Relaxed structures: Pb3Zn2S5

One point defect at a time was put into Pb3Zn2S5: Pb-on-Zn antisite; H interstitial. The perfect cell has 30 atoms. Its lattice was held, and the atoms relaxed.

Pb3Zn2S5 (C2/m), relaxed in r2SCAN:
{"group": "C2/m", "cell": {"a": 15.51, "b": 4.128, "c": 10.154, "beta": 129.3}, "sites": [["Pb", "2b", 0, 0.5, 0], ["Pb", "4i", 0.2027, 0.5, 0.8221], ["S", "2d", 0, 0.5, 0.5], ["S", "4i", 0.044, 0, 0.8431], ["S", "4i", 0.2488, 0.5, 0.3069], ["Zn", "4i", 0.075, 0, 0.4406]]}

A neutral Pb-on-Zn antisite in Pb3Zn2S5 (C2/m), 30-atom cell, relaxed in r2SCAN:
30
Lattice="7.7476 -6.192 -0.3429 -7.7476 -6.192 0.3429 -1.6696 -6.192 -7.7905" pbc="T T T"
Pb -1.752 -8.256 -7.601
S 4.365 -12.322 -6.827
S -3.72 -14.448 -6.655
Pb 1.885 -14.448 -6.55
S -3.383 -10.382 -6.484
Pb 1.954 -10.209 -6.519
Pb -5.794 -12.495 -6.176
S 0.173 -12.484 -5.4
S 0.369 -8.256 -5.367
S -7.575 -10.22 -5.057
Pb -1.716 -14.448 -4.626
Zn -3.291 -10.318 -4.253
Zn -3.291 -6.194 -4.253
S 2.955 -10.469 -4.015
S -4.758 -8.256 -3.781
S -4.793 -12.235 -3.672
Zn 1.487 -12.31 -3.527
Zn 1.631 -8.256 -3.525
Zn -6.261 -10.394 -3.184
S -1.976 -10.343 -2.379
S -1.976 -6.169 -2.379
S 5.712 -8.256 -2.195
Pb 4.138 -6.142 -1.529
Pb -3.457 -8.256 -1.319
S 1.644 -8.256 -1.31
S 1.493 -4.074 -1.284
Pb -3.61 -4.178 -1.186
S -6.254 -6.246 -0.941
Pb -0.015 -10.397 -0.228
Pb -0.015 -6.115 -0.228

A neutral Pb-on-Zn antisite in Pb3Zn2S5 (C2/m), 30-atom cell, relaxed in PBEsol:
30
Lattice="7.622 -6.1272 -0.3345 -7.622 -6.1272 0.3345 -1.6477 -6.1272 -7.7154" pbc="T T T"
Pb -1.712 -8.17 -7.549
S 4.256 -12.213 -6.756
S -3.601 -14.297 -6.598
Pb 1.918 -14.297 -6.548
Pb 1.872 -10.117 -6.481
S -3.366 -10.253 -6.422
Pb -5.75 -12.349 -6.147
S 0.176 -12.323 -5.382
S 0.316 -8.17 -5.311
S -7.446 -10.144 -5.047
Pb -1.673 -14.297 -4.569
Zn -3.229 -10.218 -4.202
Zn -3.229 -6.121 -4.202
S 2.92 -10.318 -3.988
S -4.702 -12.149 -3.653
S -4.708 -8.17 -3.736
Zn 1.496 -12.191 -3.51
Zn 1.644 -8.17 -3.503
Zn -6.126 -10.275 -3.176
S -1.945 -10.234 -2.333
S -1.945 -6.105 -2.333
S 5.598 -8.17 -2.161
Pb 4.026 -6.059 -1.494
Pb -3.449 -8.17 -1.277
S 1.604 -8.17 -1.275
S 1.509 -4.034 -1.264
Pb -3.596 -4.153 -1.16
S -6.113 -6.178 -0.93
Pb -0.035 -10.263 -0.181
Pb -0.035 -6.077 -0.181

A neutral H interstitial in Pb3Zn2S5 (C2/m), 30-atom cell, relaxed in r2SCAN:
31
Lattice="7.7476 -6.192 -0.3429 -7.7476 -6.192 0.3429 -1.6696 -6.192 -7.7905" pbc="T T T"
Pb -1.653 -16.536 -7.744
Pb -1.653 -8.232 -7.744
S 4.503 -12.384 -6.804
Pb 2.159 -14.652 -6.585
Pb 2.159 -10.116 -6.585
S -3.406 -14.523 -6.341
Pb -5.766 -12.384 -6.252
S -3.406 -10.245 -6.341
S 0.4 -8.245 -5.552
S 0.104 -12.384 -5.324
S -7.348 -10.331 -5.209
H -1.062 -12.384 -4.646
Zn 4.544 -8.198 -4.48
Zn -3.261 -6.192 -4.212
Zn -3.203 -10.378 -4.137
S 2.963 -10.449 -4.024
S 3.011 -6.192 -4.024
S -4.785 -8.127 -3.681
Zn 1.514 -12.384 -3.497
Zn 1.397 -8.156 -3.55
Zn -6.351 -10.42 -3.207
S 5.686 -8.254 -2.554
S -2.002 -6.192 -2.278
S -2.062 -10.322 -2.211
Pb 4.103 -6.192 -1.474
S 1.577 -8.219 -1.346
S 1.577 -4.165 -1.346
Pb -3.624 -8.247 -1.246
Pb -3.624 -4.137 -1.246
S -6.2 -6.192 -0.903
Pb 0.01 -6.192 -0.219

A neutral H interstitial in Pb3Zn2S5 (C2/m), 30-atom cell, relaxed in PBEsol:
31
Lattice="7.622 -6.1272 -0.3345 -7.622 -6.1272 0.3345 -1.6477 -6.1272 -7.7154" pbc="T T T"
Pb -1.646 -16.352 -7.678
Pb -1.646 -8.157 -7.678
S 4.366 -12.254 -6.731
Pb 2.084 -14.483 -6.546
Pb 2.084 -10.026 -6.546
S -3.337 -14.35 -6.306
S -3.337 -10.159 -6.306
Pb -5.682 -12.254 -6.196
S 0.354 -8.161 -5.494
S 0.153 -12.254 -5.335
S -7.268 -10.22 -5.16
H -1.026 -12.254 -4.644
Zn 4.438 -8.141 -4.423
Zn -3.193 -6.127 -4.166
Zn -3.184 -10.241 -4.088
S 2.917 -10.286 -3.986
S 2.951 -6.127 -3.978
S -4.705 -8.096 -3.652
Zn 1.518 -12.254 -3.482
Zn 1.417 -8.131 -3.519
Zn -6.205 -10.251 -3.184
S 5.611 -8.167 -2.513
S -2.011 -10.214 -2.179
S -1.979 -6.127 -2.238
Pb 4.024 -6.127 -1.441
S 1.572 -8.148 -1.304
S 1.572 -4.107 -1.304
Pb -3.589 -8.156 -1.196
Pb -3.589 -4.099 -1.196
S -6.051 -6.127 -0.91
Pb -0.009 -6.127 -0.172
